MgCdMn2Te4 (R3m)

This crystal was built from MgHgZn2Te4 (R3m; itself made from ZnTe by substitution) by replacing Zn by Mn, then replacing Hg by Cd.

Method
We optimised the atoms and lattice with plane-wave HSE06, keeping the symmetry. For comparison we relaxed it with r2SCAN and the machine-learned potential MACE-MPA-0.

Computing times, on virtual CPUs of a shared AMD EPYC server
Method | k-points | One run
HSE06 | 3×3×3 | 93 s on 2 CPUs
r2SCAN | 10×10×10 | 3.7 min on 4 CPUs
r2SCAN (second run) | 10×10×10 | 91 s on 4 CPUs
HSE12s | 4×4×4 | 86 s on 6 CPUs
MACE-MPA-0 | n/a | under 1 s on 1 CPU
PBEsol+DMFT (w2dynamics) | 8×8×8 | not given
One run is the wall time to compute the 8-atom cell from scratch, at fixed geometry with those k-points, plus any analysis of its bands, orbitals and charges, which differs between methods. Semilocal runs correct the energies, forces and stresses of HSE06 and HSE12s for a coarse k-mesh, and a single run's time leaves them out. DMFT's k-points and times are for primitive cells, which can have fewer atoms, and one run covers its bands and all the iterations of its loop.

Spin-orbit coupling is left out of the properties listed below, though the crystal holds Te. The formation energy's elemental references include antiferromagnetic fcc Mn. The HSE06 k-mesh is coarse, which can put its gap about 0.1 eV off. Bulk MgCdMn2Te4 was computed with parallel spins. At its relaxed geometry under PBEsol, the lower of two antiparallel starts ends about 145 meV per magnetic atom lower, so the moment, gap and stability given are not the ground state's.

Properties
Property | HSE06 | r2SCAN | MACE-MPA-0
Band gap (eV) | 1.90 | 1.17 | n/a
Formation energy (eV/atom) | −0.767 | −0.685 | −0.416
Spin moment per atom (μB) | 1.25 | 1.25 | n/a
Volume per atom (Å³) | 33.75 | 33.38 | 34.36
Bulk modulus (GPa) | 39 | 40 | 39

PBEsol in a DFT program disagrees on the band gap, giving 0.13 eV. Dynamical mean-field theory (PBEsol+DMFT in w2dynamics; U = 6 eV and J = 0.76 eV on Mn d; a static U of 2 eV on Te p) describes the paramagnet at 600 K. Such results depend on U and J, and a gap is typically 0.6 eV off. The paramagnet is an insulator, whose gap is set by a wide band with few states. It has a gap of about 1.5 eV and unscreened d moments of up to 4.8 μB.

Stability
At 0 K, PBEsol in a DFT program finds no imaginary vibration at the zone centre.

Structure
The crystal is trigonal (R3m). Its primitive cell in POSCAR format:
MgCdMn2Te4
1.0
-4.5787 0 0
2.2893 -3.9652 0
2.2893 1.3217 14.8718
Mg Mn Te Cd
1 2 4 1
Direct
0.7478 0.8739 0.6217
0.249 0.1245 0.3734
0.7511 0.3756 0.1267
0.8732 0.9366 0.8098
0.3732 0.1866 0.5598
0.8757 0.4379 0.3136
0.3787 0.6893 0.068
0.2513 0.6257 0.877